Relaxed structures: Au5CuSn6

Films of Au5CuSn6 with (10-10) faces were cut to different thicknesses. Each has the bulk's composition, and bare surfaces. Indices refer to the conventional cell of the ordered crystal (P-31m). On the hexagonal axes of the simpler crystal in which Cu and Au aren't told apart, (10-10) is of the type {11-20}. The in-plane lattice was held at the bulk's, and all atoms relaxed.

Au5CuSn6 (P-31m), relaxed in LDA (SIESTA):
{"group": "P-31m", "cell": {"a": 7.407, "c": 5.428}, "sites": [["Au", "1a", 0, 0, 0], ["Au", "2c", "1/3", "2/3", 0], ["Au", "2d", "1/3", "2/3", 0.5], ["Cu", "1b", 0, 0, 0.5], ["Sn", "6k", 0, 0.3243, 0.2588]]}

The (10-10) surface of Au5CuSn6 (P-31m), 6.4 Å film, relaxed in r2SCAN (our DFT code):
12
Lattice="7.4889 0 0 0 5.497 0 0 0 17.2994" pbc="T T F"
Sn 2.552 1.52 6.527
Sn 4.937 3.977 6.527
Au 0 0 6.746
Au 0 2.748 6.687
Au 3.744 0 8.65
Sn 6.017 1.446 8.65
Cu 3.744 2.748 8.65
Sn 1.471 4.051 8.65
Au 0 0 10.554
Au 0 2.748 10.612
Sn 2.552 1.52 10.773
Sn 4.937 3.977 10.773

The (10-10) surface of Au5CuSn6 (P-31m), 6.4 Å film, relaxed in PBEsol (our DFT code):
12
Lattice="7.4468 0 0 0 5.4558 0 0 0 17.2994" pbc="T T F"
Sn 2.531 1.487 6.542
Sn 4.916 3.969 6.542
Au 0 0 6.726
Au 0 2.728 6.668
Au 3.723 0 8.65
Sn 6.007 1.432 8.65
Cu 3.723 2.728 8.65
Sn 1.44 4.024 8.65
Au 0 0 10.573
Au 0 2.728 10.632
Sn 2.531 1.487 10.758
Sn 4.916 3.969 10.758

The (10-10) surface of Au5CuSn6 (P-31m), 6.4 Å film, relaxed in LDA (SIESTA):
12
Lattice="7.4071 0 0 0 5.4282 0 0 0 17.2994" pbc="T T F"
Sn 2.542 1.474 6.521
Sn 4.865 3.955 6.521
Au 0 2.714 6.621
Au 0 0 6.693
Au 3.704 0 8.65
Sn 5.989 1.433 8.65
Cu 3.704 2.714 8.65
Sn 1.418 3.995 8.65
Au 0 0 10.606
Au 0 2.714 10.679
Sn 2.542 1.474 10.778
Sn 4.865 3.955 10.778

The (10-10) surface of Au5CuSn6 (P-31m), 12.9 Å film, relaxed in r2SCAN (our DFT code):
24
Lattice="7.4889 0 0 0 5.497 0 0 0 23.7485" pbc="T T F"
Sn 2.555 1.6 6.552
Sn 4.934 3.897 6.552
Au 0 0 6.745
Au 0 2.748 6.674
Au 3.744 0 8.546
Sn 6.084 1.437 8.674
Sn 1.405 4.06 8.674
Cu 3.744 2.748 8.76
Sn 2.53 1.395 10.734
Sn 4.959 4.102 10.734
Au 0 0 10.814
Au 0 2.748 10.783
Au 3.744 0 12.934
Sn 6.274 1.395 13.015
Au 3.744 2.748 12.965
Sn 1.214 4.102 13.015
Cu 0 2.748 14.988
Sn 2.34 1.437 15.075
Sn 5.149 4.06 15.075
Au 0 0 15.203
Au 3.744 0 17.003
Au 3.744 2.748 17.075
Sn 6.3 1.6 17.197
Sn 1.189 3.897 17.197

The (10-10) surface of Au5CuSn6 (P-31m), 12.9 Å film, relaxed in PBEsol (our DFT code):
24
Lattice="7.4468 0 0 0 5.4558 0 0 0 23.7485" pbc="T T F"
Sn 2.527 1.568 6.582
Sn 4.92 3.888 6.582
Au 0 0 6.741
Au 0 2.728 6.674
Au 3.723 0 8.569
Sn 6.063 1.423 8.688
Sn 1.384 4.033 8.688
Cu 3.723 2.728 8.767
Sn 2.517 1.381 10.741
Sn 4.93 4.075 10.741
Au 0 0 10.813
Au 0 2.728 10.795
Au 3.723 0 12.935
Sn 6.24 1.381 13.008
Au 3.723 2.728 12.954
Sn 1.206 4.075 13.008
Cu 0 2.728 14.982
Sn 2.34 1.423 15.06
Sn 5.107 4.033 15.06
Au 0 0 15.18
Au 3.723 0 17.007
Au 3.723 2.728 17.075
Sn 6.25 1.568 17.166
Sn 1.197 3.888 17.166

The (10-10) surface of Au5CuSn6 (P-31m), 12.9 Å film, relaxed in LDA (SIESTA):
24
Lattice="7.4071 0 0 0 5.4282 0 0 0 23.7485" pbc="T T F"
Sn 2.53 1.553 6.578
Sn 4.877 3.875 6.578
Au 0 0 6.741
Au 0 2.714 6.665
Au 3.704 0 8.588
Sn 6.039 1.423 8.706
Sn 1.368 4.005 8.706
Cu 3.704 2.714 8.772
Sn 2.498 1.37 10.738
Sn 4.91 4.058 10.738
Au 0 0 10.816
Au 0 2.714 10.821
Au 3.704 0 12.932
Au 3.704 2.714 12.928
Sn 6.201 1.37 13.01
Sn 1.206 4.058 13.01
Sn 2.336 1.423 15.043
Cu 0 2.714 14.976
Sn 5.071 4.005 15.043
Au 0 0 15.161
Au 3.704 0 17.007
Au 3.704 2.714 17.084
Sn 6.234 1.553 17.171
Sn 1.174 3.875 17.171

The (10-10) surface of Au5CuSn6 (P-31m), 19.3 Å film, relaxed in r2SCAN (our DFT code):
36
Lattice="7.4889 0 0 0 5.497 0 0 0 30.1976" pbc="T T F"
Sn 2.549 1.61 6.507
Sn 4.94 3.887 6.507
Au 0 2.748 6.628
Au 0 0 6.71
Au 3.744 0 8.474
Sn 6.087 1.44 8.646
Sn 1.401 4.056 8.646
Cu 3.744 2.748 8.731
Sn 2.538 1.37 10.708
Sn 4.95 4.127 10.708
Au 0 0 10.8
Au 0 2.748 10.78
Au 3.744 0 12.919
Sn 6.273 1.435 13.005
Au 3.744 2.748 12.955
Sn 1.215 4.062 13.005
Au 0 0 15.099
Sn 2.424 1.401 15.099
Cu 0 2.748 15.099
Sn 5.065 4.096 15.099
Sn 6.273 1.435 17.192
Au 3.744 2.748 17.243
Sn 1.215 4.062 17.192
Au 3.744 0 17.279
Au 0 0 19.398
Au 0 2.748 19.418
Sn 2.538 1.37 19.49
Sn 4.95 4.127 19.49
Cu 3.744 2.748 21.467
Sn 6.087 1.44 21.552
Sn 1.401 4.056 21.552
Au 3.744 0 21.724
Au 0 0 23.488
Au 0 2.748 23.569
Sn 2.549 1.61 23.69
Sn 4.94 3.887 23.69

The (10-10) surface of Au5CuSn6 (P-31m), 19.3 Å film, relaxed in PBEsol (our DFT code):
36
Lattice="7.4468 0 0 0 5.4558 0 0 0 30.1976" pbc="T T F"
Sn 2.522 1.563 6.552
Au 0 2.728 6.645
Sn 4.924 3.893 6.552
Au 0 0 6.72
Au 3.723 0 8.529
Sn 6.07 1.427 8.678
Cu 3.723 2.728 8.743
Sn 1.377 4.029 8.678
Sn 2.525 1.364 10.734
Sn 4.922 4.092 10.734
Au 0 0 10.811
Au 0 2.728 10.813
Au 3.723 0 12.941
Sn 6.235 1.413 13.013
Au 3.723 2.728 12.957
Sn 1.211 4.043 13.013
Au 0 0 15.099
Sn 2.411 1.401 15.099
Cu 0 2.728 15.099
Sn 5.036 4.055 15.099
Sn 6.235 1.413 17.184
Au 3.723 2.728 17.241
Sn 1.211 4.043 17.184
Au 3.723 0 17.257
Au 0 0 19.387
Au 0 2.728 19.384
Sn 2.525 1.364 19.464
Sn 4.922 4.092 19.464
Sn 6.07 1.427 21.52
Cu 3.723 2.728 21.454
Sn 1.377 4.029 21.52
Au 3.723 0 21.668
Au 0 0 23.477
Sn 2.522 1.563 23.646
Au 0 2.728 23.552
Sn 4.924 3.893 23.646

The (10-10) surface of Au5CuSn6 (P-31m), 19.3 Å film, relaxed in LDA (SIESTA):
36
Lattice="7.4071 0 0 0 5.4282 0 0 0 30.1976" pbc="T T F"
Sn 2.526 1.546 6.561
Au 0 2.714 6.646
Sn 4.881 3.882 6.561
Au 0 0 6.729
Au 3.704 0 8.567
Sn 6.048 1.424 8.707
Sn 1.359 4.004 8.707
Cu 3.704 2.714 8.761
Au 0 0 10.835
Sn 2.511 1.355 10.75
Au 0 2.714 10.841
Sn 4.896 4.073 10.75
Au 3.704 0 12.965
Sn 6.199 1.407 13.024
Au 3.704 2.714 12.954
Sn 1.208 4.022 13.024
Au 0 0 15.099
Sn 2.398 1.403 15.099
Cu 0 2.714 15.099
Sn 5.009 4.025 15.099
Au 3.704 0 17.233
Sn 6.199 1.407 17.174
Au 3.704 2.714 17.244
Sn 1.208 4.022 17.174
Au 0 0 19.363
Sn 2.511 1.355 19.447
Au 0 2.714 19.357
Sn 4.896 4.073 19.447
Cu 3.704 2.714 21.437
Sn 6.048 1.424 21.49
Sn 1.359 4.004 21.49
Au 3.704 0 21.631
Au 0 0 23.468
Sn 2.526 1.546 23.637
Au 0 2.714 23.551
Sn 4.881 3.882 23.637
